Relaxed structures: TiMoTe4

Shear strain was applied to TiMoTe4 between [11-20] and [0001]. The strain is the decrease of the right angle between them, in hundredths of a radian. Only the atoms relaxed in the strained cells.

TiMoTe4 (P-6m2), +1.5% shear strain between [11-20] and [0001], relaxed in rVV10:
{"group": "C2", "cell": {"a": 3.694, "b": 6.398, "c": 13.935, "beta": 90.86}, "sites": [["Mo", "2b", 0, 0.334, 0.5], ["Te", "4c", 0.0055, 0.3326, 0.13], ["Te", "4c", 0.0069, 0.0007, 0.6283], ["Ti", "2a", 0, 0.9993, 0]]}

TiMoTe4 (P-6m2), +3% shear strain between [11-20] and [0001], relaxed in rVV10:
{"group": "C2", "cell": {"a": 3.694, "b": 6.398, "c": 13.936, "beta": 91.72}, "sites": [["Mo", "2b", 0, 0.3355, 0.5], ["Te", "4c", 0.0112, 0.3311, 0.13], ["Te", "4c", 0.0137, 0.0023, 0.6283], ["Ti", "2a", 0, 0.9978, 0]]}

TiMoTe4 (P-6m2), +4.5% shear strain between [11-20] and [0001], relaxed in rVV10 (doubtful):
{"group": "C2", "cell": {"a": 3.695, "b": 6.398, "c": 13.938, "beta": 92.58}, "sites": [["Mo", "2b", 0, 0.3392, 0.5], ["Te", "4c", 0.0179, 0.3275, 0.13], ["Te", "4c", 0.0206, 0.0059, 0.6283], ["Ti", "2a", 0, 0.9942, 0]]}
